SnHfBr6 (C2/m)

This crystal was modelled from SnZrBr6 (C2/m) by replacing Zr by Hf.

How was it computed?
We optimised the atoms and lattice with plane-wave HSE06+D3 in VASP, keeping the symmetry. For comparison we relaxed it with r2SCAN+D3(BJ) (VASP) and the machine-learned potential PET-OMat-S+D3(BJ).

Computing times, on virtual CPUs of a shared Intel Xeon server
Method | k-points | One run
HSE06+D3 (VASP) | 2×2×2 | 6.9 min on 2 CPUs
r2SCAN+D3(BJ) (VASP) | 5×5×4 | 5.1 min on 1 CPU
SCAN (VASP) | 5×5×4 | 6.3 min on 1 CPU
TASK (VASP) | 5×5×4 | 27 min on 1 CPU
DSH (VASP) | 3×3×2 | 4.7 min on 8 CPUs
PET-OMat-S+D3(BJ) | n/a | under 1 s on 1 CPU
One run is the wall time to compute the 8-atom cell from scratch, at fixed geometry with those k-points, plus any analysis of its bands, orbitals and charges, which differs between methods. One run of DSH (VASP) leaves out the run for its permittivity. Semilocal runs correct the energies, forces and stresses of HSE06+D3 (VASP) for a coarse k-mesh, and a single run's time leaves them out.

The formation energy's elemental references include the Br2 molecule. HSE06+D3 (VASP): In tests on layered crystals, this functional mostly had a layer's own lattice within 1%, but put the layers 2 to 3% too far apart. The HSE06+D3 k-mesh is coarse, which can put its gap about 0.1 eV off.

Where are the atoms?
The crystal is monoclinic (C2/m). Its primitive cell in JSON:
{"lattice_angstrom": [[3.4861, -5.9643, 0.0083], [3.4861, 5.9643, 0.0083], [-2.0155, 0.0, 6.59]], "species": ["Br", "Br", "Br", "Br", "Br", "Br", "Hf", "Sn"], "fractional": [[0.2422, 0.2422, 0.7775], [0.7578, 0.7578, 0.2225], [0.0603, 0.3706, 0.23], [0.9397, 0.6294, 0.77], [0.6294, 0.9397, 0.77], [0.3706, 0.0603, 0.23], [0.0, 0.0, 0.0], [0.5, 0.5, 0.5]]}

What is known of its stability?
At 0 K, rev-vdW-DF2 in the program VASP finds no imaginary vibration at the zone centre, though PET-OMat-S+D3(BJ) finds a vibration that is very soft or unstable.

What does the calculation predict?
Property | HSE06+D3 | r2SCAN+D3(BJ) | PET-OMat-S+D3(BJ)
Band gap (eV) | 3.10 | 2.54 | n/a
Formation energy (eV/atom) | n/a | −1.494 | −1.441
Volume per atom (Å³) | 34.28 | 32.74 | 32.80
Bulk modulus (GPa) | 14 | 18 | 17
Shear modulus (GPa) | 8 | 10 | 9

In HSE06+D3 the valence edge is mainly Br p and Sn s; the conduction edge is mainly Hf d and Sn p.